Relaxed structures: Cu3Au

Films of Cu3Au with (111) faces were cut to different thicknesses. Each has the bulk's composition, and bare surfaces. The in-plane lattice was held at the bulk's, and all atoms relaxed.

Cu3Au (Pm-3m), relaxed in PBE (GPAW):
{"group": "Pm-3m", "cell": {"a": 3.795}, "sites": [["Au", "1a", 0, 0, 0], ["Cu", "3c", 0, 0.5, 0.5]]}

The (111) surface of Cu3Au (Pm-3m), 4.4 Å film, relaxed in PBE (GPAW):
8
Lattice="5.3676 0 0 -2.6838 4.6485 0 0 0 15.1913" pbc="T T F"
Au 2.684 1.549 6.377
Cu 0 1.53 6.549
Cu -1.359 3.883 6.549
Cu 1.359 3.883 6.549
Cu 1.325 0.765 8.642
Cu 4.042 0.765 8.642
Cu 2.684 3.118 8.642
Au 0 3.099 8.814

The (111) surface of Cu3Au (Pm-3m), 6.6 Å film, relaxed in PBE (GPAW):
12
Lattice="5.3676 0 0 -2.6838 4.6485 0 0 0 17.3826" pbc="T T F"
Cu 0 1.502 6.545
Au 2.684 1.549 6.451
Cu -1.383 3.898 6.545
Cu 1.383 3.898 6.545
Cu 1.342 0.775 8.691
Cu 4.026 0.775 8.691
Au 0 3.099 8.691
Cu 2.684 3.099 8.691
Cu 2.684 0.048 10.837
Cu 1.383 2.3 10.837
Cu 3.984 2.3 10.837
Au 0 0 10.931

The (111) surface of Cu3Au (Pm-3m), 8.8 Å film, relaxed in PBE (GPAW):
16
Lattice="5.3676 0 0 -2.6838 4.6485 0 0 0 19.5739" pbc="T T F"
Au 2.684 1.549 6.454
Cu 0 1.501 6.563
Cu -1.384 3.898 6.563
Cu 1.384 3.898 6.563
Cu 1.351 0.78 8.696
Cu 4.017 0.78 8.696
Au 0 3.099 8.716
Cu 2.684 3.089 8.696
Au 0 0 10.858
Cu 2.684 0.01 10.878
Cu 1.351 2.319 10.878
Cu 4.017 2.319 10.878
Cu 0 1.598 13.011
Cu -1.3 3.849 13.011
Cu 1.3 3.849 13.011
Au 2.684 1.549 13.12

The (111) surface of Cu3Au (Pm-3m), 11.0 Å film, relaxed in PBE (GPAW):
20
Lattice="5.3676 0 0 -2.6838 4.6485 0 0 0 21.7652" pbc="T T F"
Au 2.684 1.549 6.462
Cu 0 1.501 6.559
Cu -1.384 3.898 6.559
Cu 1.384 3.898 6.559
Cu 1.346 0.777 8.698
Cu 4.021 0.777 8.698
Au 0 3.099 8.708
Cu 2.684 3.094 8.698
Au 0 0 10.883
Cu 2.684 0 10.883
Cu -1.342 2.324 10.883
Cu 1.342 2.324 10.883
Au 2.684 1.549 13.057
Cu 0 1.555 13.067
Cu -1.337 3.871 13.067
Cu 1.337 3.871 13.067
Cu 1.3 0.75 15.206
Cu 4.068 0.75 15.206
Cu 2.684 3.148 15.206
Au 0 3.099 15.304
